Relaxed structures: Sn2BO3Br

In Sn2BO3Br, a fraction x of the Br atoms was replaced by Cl. Every composition used one cell of 21 atoms with 3 of these sites, and the atoms and the lattice relaxed.

Sn2BO3Br (P321), relaxed in HSE06 (VASP):
{"group": "P321", "cell": {"a": 4.877, "c": 6.704}, "sites": [["B", "1a", 0, 0, 0], ["Br", "1b", 0, 0, 0.5], ["O", "3e", 0, 0.283, 0], ["Sn", "2d", "1/3", "2/3", 0.7948]]}

Sn6B3O9Br2Cl (R3), relaxed in PBEsol (VASP):
{"group": "R3", "cell": {"a": 8.42, "c": 18.988}, "sites": [["B", "3a", 0, 0, 0.0003], ["B", "3a", 0, 0, 0.3343], ["B", "3a", 0, 0, 0.6654], ["Br", "3a", 0, 0, 0.1661], ["Br", "3a", 0, 0, 0.5007], ["Cl", "3a", 0, 0, 0.8335], ["O", "9b", 0.1901, 0.0979, 0.9996], ["O", "9b", 0.1902, 0.0917, 0.6661], ["O", "9b", 0.1904, 0.0958, 0.3343], ["Sn", "9b", 0.0019, 0.3301, 0.9273], ["Sn", "9b", 0.0051, 0.6685, 0.406]]}

Sn6B3O9Br2Cl (R3), relaxed in r2SCAN (VASP):
{"group": "R3", "cell": {"a": 8.435, "c": 19.51}, "sites": [["B", "3a", 0, 0, 0.0003], ["B", "3a", 0, 0, 0.3343], ["B", "3a", 0, 0, 0.6653], ["Br", "3a", 0, 0, 0.166], ["Br", "3a", 0, 0, 0.5006], ["Cl", "3a", 0, 0, 0.8335], ["O", "9b", 0.1893, 0.0971, 0.9998], ["O", "9b", 0.1894, 0.0916, 0.6659], ["O", "9b", 0.1895, 0.0955, 0.3343], ["Sn", "9b", 0.0019, 0.3302, 0.9294], ["Sn", "9b", 0.005, 0.6685, 0.4039]]}

Sn6B3O9Br2Cl (R3), relaxed in LAK (VASP):
{"group": "R3", "cell": {"a": 8.49, "c": 20.123}, "sites": [["B", "3a", 0, 0, 0.0005], ["B", "3a", 0, 0, 0.3343], ["B", "3a", 0, 0, 0.6652], ["Br", "3a", 0, 0, 0.166], ["Br", "3a", 0, 0, 0.5007], ["Cl", "3a", 0, 0, 0.8336], ["O", "9b", 0.1883, 0.0965, 0], ["O", "9b", 0.1884, 0.0911, 0.6657], ["O", "9b", 0.1885, 0.0951, 0.3343], ["Sn", "9b", 0.0022, 0.3299, 0.9313], ["Sn", "9b", 0.0055, 0.6687, 0.402]]}

Sn6B3O9BrCl2 (R3), relaxed in PBEsol (VASP):
{"group": "R3", "cell": {"a": 8.408, "c": 18.612}, "sites": [["B", "3a", 0, 0, 0.3345], ["B", "3a", 0, 0, 0.6666], ["B", "3a", 0, 0, 0.9989], ["Br", "3a", 0, 0, 0.5002], ["Cl", "3a", 0, 0, 0.1658], ["Cl", "3a", 0, 0, 0.834], ["O", "9b", 0.1904, 0.0946, 0.9989], ["O", "9b", 0.1905, 0.0989, 0.3338], ["O", "9b", 0.1906, 0.0924, 0.6672], ["Sn", "9b", 0.0018, 0.6632, 0.4075], ["Sn", "9b", 0.0051, 0.3353, 0.9258]]}

Sn6B3O9BrCl2 (R3), relaxed in r2SCAN (VASP):
{"group": "R3", "cell": {"a": 8.425, "c": 19.105}, "sites": [["B", "3a", 0, 0, 0.3345], ["B", "3a", 0, 0, 0.6666], ["B", "3a", 0, 0, 0.9989], ["Br", "3a", 0, 0, 0.5002], ["Cl", "3a", 0, 0, 0.1656], ["Cl", "3a", 0, 0, 0.8341], ["O", "9b", 0.1896, 0.0942, 0.9989], ["O", "9b", 0.1897, 0.0981, 0.334], ["O", "9b", 0.1897, 0.0922, 0.6671], ["Sn", "9b", 0.0017, 0.6633, 0.4054], ["Sn", "9b", 0.005, 0.3353, 0.9279]]}

Sn6B3O9BrCl2 (R3), relaxed in LAK (VASP):
{"group": "R3", "cell": {"a": 8.478, "c": 19.705}, "sites": [["B", "3a", 0, 0, 0.3348], ["B", "3a", 0, 0, 0.6664], ["B", "3a", 0, 0, 0.9989], ["Br", "3a", 0, 0, 0.5002], ["Cl", "3a", 0, 0, 0.1656], ["Cl", "3a", 0, 0, 0.8341], ["O", "9b", 0.1886, 0.0936, 0.9989], ["O", "9b", 0.1887, 0.0976, 0.3342], ["O", "9b", 0.1888, 0.0919, 0.6669], ["Sn", "9b", 0.0019, 0.663, 0.4035], ["Sn", "9b", 0.0056, 0.3356, 0.9299]]}

Sn2BO3Cl (P321), relaxed in HSE06 (VASP):
{"group": "P321", "cell": {"a": 4.857, "c": 6.324}, "sites": [["B", "1a", 0, 0, 0], ["Cl", "1b", 0, 0, 0.5], ["O", "3e", 0, 0.7159, 0], ["Sn", "2d", "1/3", "2/3", 0.2178]]}

Sn2BO3Cl (P321), relaxed in PBEsol (VASP):
{"group": "P321", "cell": {"a": 4.847, "c": 6.064}, "sites": [["B", "1a", 0, 0, 0], ["Cl", "1b", 0, 0, 0.5], ["O", "3e", 0, 0.7137, 0], ["Sn", "2d", "1/3", "2/3", 0.2278]]}

Sn2BO3Cl (P321), relaxed in r2SCAN (VASP):
{"group": "P321", "cell": {"a": 4.858, "c": 6.219}, "sites": [["B", "1a", 0, 0, 0], ["Cl", "1b", 0, 0, 0.5], ["O", "3e", 0, 0.2849, 0], ["Sn", "2d", "1/3", "2/3", 0.7785]]}

Sn2BO3Cl (P321), relaxed in LAK (VASP):
{"group": "P321", "cell": {"a": 4.888, "c": 6.418}, "sites": [["B", "1a", 0, 0, 0], ["Cl", "1b", 0, 0, 0.5], ["O", "3e", 0, 0.2834, 0], ["Sn", "2d", "1/3", "2/3", 0.7846]]}
